Ti4N3S2 (C2/m)

This crystal was derived from Ti4N3O2 (C2/m) by replacing O by S.

r2SCAN: meta-GGA DFT (VASP), gave the structure
PBEsol: plane-wave DFT (Quantum ESPRESSO), relaxed for itself
MACE-MPA-0: machine-learned potential, relaxed for itself

Computing times, on virtual CPUs of a shared Intel Xeon server
Method | k-points | One run
r2SCAN (VASP) | 12×12×12 | not given
r2SCAN (GPAW) | 12×12×12 | 1.8 h on 8 CPUs
PBEsol (Quantum ESPRESSO) | 12×12×12 | not given
MACE-MPA-0 | n/a | under 1 s on 1 CPU
PBEsol+DMFT (w2dynamics) | 12×12×12 | not given
One run is the wall time to compute the 9-atom cell from scratch, at fixed geometry with those k-points, plus any analysis of its bands, orbitals and charges, which differs between methods. DMFT's k-points and times are for primitive cells, which can have fewer atoms, and one run covers its bands and all the iterations of its loop.

The formation energy's elemental references include the S8 molecule. The density of states is a broadened average over interpolated bands, and can be 20% or more from the value at the Fermi level itself. The k-mesh alone can make changes of about 3% in the density of states, so its trend here is hardly resolved.

data_Ti4N3S2
_symmetry_space_group_name_H-M 'C2/m'
_symmetry_Int_Tables_number 12
_cell_length_a 10.267
_cell_length_b 3.049
_cell_length_c 8.053
_cell_angle_alpha 90
_cell_angle_beta 116.72
_cell_angle_gamma 90
loop_
_atom_site_label
_atom_site_fract_x
_atom_site_fract_y
_atom_site_fract_z
N1 0 0 0
N2 0.788 0 0.1705
S1 0.5985 0 0.3995
Ti1 0.1899 0 0.2478
Ti2 0.3913 0 0.0954

Property | Method and value
Formation energy (eV/atom) | r2SCAN gives −1.734, PBEsol gives −1.688, MACE-MPA-0 gives −1.538
Volume per atom (Å³) | r2SCAN gives 12.51, PBEsol gives 12.08, MACE-MPA-0 gives 12.35
Bulk modulus (GPa) | MACE-MPA-0 gives 130
Density of states within 0.4 eV of E_F (states/eV per atom) | r2SCAN gives 0.38, PBEsol gives 0.38

It has no band gap in r2SCAN, and the states at the Fermi level are mainly Ti d. Dynamical mean-field theory (PBEsol+DMFT in w2dynamics; U = 4.6 eV and J = 0.57 eV on Ti d; a static U of 6 eV on N p and 3 eV on S p) describes the paramagnet at 600 K. Such results depend on U and J, and some true Mott insulators stay metals. The paramagnet is a Fermi liquid. It has a mass enhancement of 1.2 and no large unscreened d moment.

At 0 K, MACE-MPA-0 finds no imaginary vibration in a supercell of 72 atoms.